Relaxed structures: Ca2MgPd3Sb4

One point defect at a time was put into Ca2MgPd3Sb4: Sb vacancy (site 1 of 3); Ca interstitial; Sb interstitial. The perfect cell has 30 atoms. Its lattice was held, and the atoms relaxed.

A neutral Sb vacancy (site 1 of 3) in Ca2MgPd3Sb4 (P-4m2), 30-atom cell, relaxed in r2SCAN:
{"group": "C222", "cell": {"a": 6.24, "b": 18.72, "c": 11.9}, "sites": [["Ca", "4k", 0.25, 0.25, 0.746], ["Ca", "8l", 0.2493, 0.4172, 0.2565], ["Mg", "2a", 0, 0, 0], ["Mg", "4g", 0, 0.3315, 0], ["Pd", "2b", 0, 0.5, 0], ["Pd", "4g", 0, 0.1687, 0], ["Pd", "4k", 0.25, 0.25, 0.3728], ["Pd", "8l", 0.2313, 0.0842, 0.6356], ["Sb", "2d", 0, 0, 0.5], ["Sb", "4h", 0, 0.1699, 0.5], ["Sb", "4h", 0, 0.346, 0.5], ["Sb", "4k", 0.25, 0.25, 0.1494], ["Sb", "8l", 0.248, 0.4171, 0.8545]]}

A neutral Sb vacancy (site 1 of 3) in Ca2MgPd3Sb4 (P-4m2), 30-atom cell, relaxed in PBEsol:
{"group": "C222", "cell": {"a": 6.188, "b": 18.563, "c": 11.825}, "sites": [["Ca", "4k", 0.25, 0.25, 0.7461], ["Ca", "8l", 0.249, 0.4174, 0.2556], ["Mg", "2a", 0, 0, 0], ["Mg", "4g", 0, 0.3315, 0], ["Pd", "2b", 0, 0.5, 0], ["Pd", "4g", 0, 0.1684, 0], ["Pd", "4k", 0.25, 0.25, 0.3716], ["Pd", "8l", 0.2325, 0.0837, 0.6358], ["Sb", "2d", 0, 0, 0.5], ["Sb", "4h", 0, 0.1699, 0.5], ["Sb", "4h", 0, 0.3459, 0.5], ["Sb", "4k", 0.25, 0.25, 0.1495], ["Sb", "8l", 0.2481, 0.417, 0.8542]]}

A neutral Ca interstitial in Ca2MgPd3Sb4 (P-4m2), 30-atom cell, relaxed in r2SCAN:
31
Lattice="4.4124 4.4124 0 -8.8248 4.4124 0 0 0 11.8996" pbc="T T T"
Sb -6.541 4.591 1.471
Sb -2.156 4.439 1.592
Ca -4.204 6.765 1.648
Sb 2.25 4.479 1.655
Ca -4.435 2.238 2.74
Ca -0.072 2.327 2.767
Pd -7.789 4.022 3.812
Pd -2.616 4.522 4.173
Ca -5.521 5.642 4.199
Pd 2.558 4.257 4.254
Sb -0.013 4.44 5.409
Sb -2.215 2.255 5.7
Sb -2.155 6.814 5.668
Sb 0.211 0.279 6.199
Sb 2.339 2.711 6.527
Sb -4.126 4.412 6.461
Pd 0.018 6.278 7.312
Pd -0.194 2.692 7.408
Pd -4.006 6.832 7.665
Ca -6.492 4.578 8.994
Ca -2.141 4.575 8.951
Ca 2.356 4.583 8.999
Sb -4.275 2.242 9.904
Sb -0.001 2.445 9.992
Sb -4.265 6.751 10.281
Pd 2.153 2.433 11.643
Mg -0.018 0.407 11.722
Mg -4.282 4.237 11.696
Pd -2.171 2.263 11.792
Mg 0.088 4.576 11.795
Pd -1.851 6.669 11.764

A neutral Ca interstitial in Ca2MgPd3Sb4 (P-4m2), 30-atom cell, relaxed in PBEsol:
31
Lattice="4.3752 4.3752 0 -8.7504 4.3752 0 0 0 11.8246" pbc="T T T"
Sb -6.488 4.552 1.469
Sb -2.146 4.39 1.602
Sb 2.226 4.469 1.644
Ca -4.19 6.715 1.651
Ca -4.44 2.248 2.712
Ca -0.034 2.272 2.705
Pd -7.669 3.939 3.81
Pd 2.62 4.242 4.217
Pd -2.652 4.427 4.166
Ca -5.443 5.584 4.199
Sb -0.002 4.398 5.188
Sb -2.174 2.202 5.7
Sb -2.161 6.689 5.666
Sb 0.299 0.367 6.186
Sb 2.35 2.74 6.478
Sb -4.159 4.288 6.484
Pd -0.151 2.887 7.343
Pd 0.027 6.033 7.263
Pd -4.008 6.773 7.629
Ca -2.165 4.543 8.934
Ca -6.452 4.542 8.97
Ca 2.355 4.567 8.957
Sb -4.264 2.228 9.816
Sb 0.017 2.436 9.888
Sb -4.253 6.705 10.224
Mg -0.022 0.42 11.642
Pd 2.114 2.422 11.595
Mg -4.25 4.205 11.62
Pd -2.153 2.27 11.68
Mg 0.072 4.539 11.718
Pd -1.87 6.603 11.687

A neutral Sb interstitial in Ca2MgPd3Sb4 (P-4m2), 30-atom cell, relaxed in r2SCAN:
31
Lattice="4.4124 4.4124 0 -8.8248 4.4124 0 0 0 11.8996" pbc="T T T"
Mg 0.062 0.08 0.001
Pd -2.272 2.303 0
Mg -4.48 4.441 0.028
Pd -6.612 6.542 0.064
Sb 2.186 4.48 1.61
Sb -2.226 4.532 1.691
Sb -6.63 4.37 1.809
Ca -4.38 6.665 2.523
Ca -0.215 2.353 2.677
Ca -4.333 2.208 2.858
Pd 2.257 4.662 4.246
Pd -2.126 4.79 4.344
Pd -6.836 3.444 4.389
Sb -6.638 6.287 4.513
Sb -4.534 4.301 5.467
Sb -0.018 0.133 5.92
Sb -2.107 2.408 5.868
Sb 0.109 4.547 5.963
Sb -2.324 6.378 6.523
Sb -6.243 6.905 7.22
Pd -4.254 2.396 7.506
Pd -0.037 2.292 7.635
Pd -4.382 5.25 7.907
Ca -6.896 4.298 9.091
Ca -1.954 4.416 9.166
Ca 2.169 4.775 9.223
Sb -4.416 2.397 10.113
Sb -4.513 6.645 10.216
Sb 0.041 2.343 10.291
Pd -2.19 6.672 11.788
Mg -0.042 4.647 11.894

A neutral Sb interstitial in Ca2MgPd3Sb4 (P-4m2), 30-atom cell, relaxed in PBEsol:
31
Lattice="4.3752 4.3752 0 -8.7504 4.3752 0 0 0 11.8246" pbc="T T T"
Mg -8.66 4.444 0.003
Mg -4.454 4.429 0.042
Pd -6.558 6.499 0.079
Sb 2.176 4.459 1.59
Sb -2.205 4.537 1.685
Sb -6.569 4.351 1.848
Ca -4.359 6.63 2.507
Ca -0.205 2.368 2.627
Ca -4.267 2.198 2.84
Pd 2.292 4.606 4.203
Pd -2.106 4.749 4.319
Pd -2.405 7.712 4.361
Sb -6.598 6.233 4.481
Sb -4.513 4.246 5.422
Sb -2.074 2.392 5.819
Sb 0.019 0.1 5.897
Sb 0.158 4.476 5.89
Sb -2.349 6.292 6.526
Sb -6.152 6.823 7.21
Pd -4.221 2.313 7.435
Pd -0.017 2.266 7.594
Pd -4.369 5.079 7.906
Ca -6.9 4.266 9.035
Ca -1.91 4.39 9.114
Ca 2.137 4.76 9.159
Sb -4.393 2.437 10.015
Sb -4.525 6.593 10.116
Sb 0.042 2.339 10.237
Pd -2.198 6.655 11.699
Pd -2.278 2.324 11.817
Mg -0.044 4.663 11.806
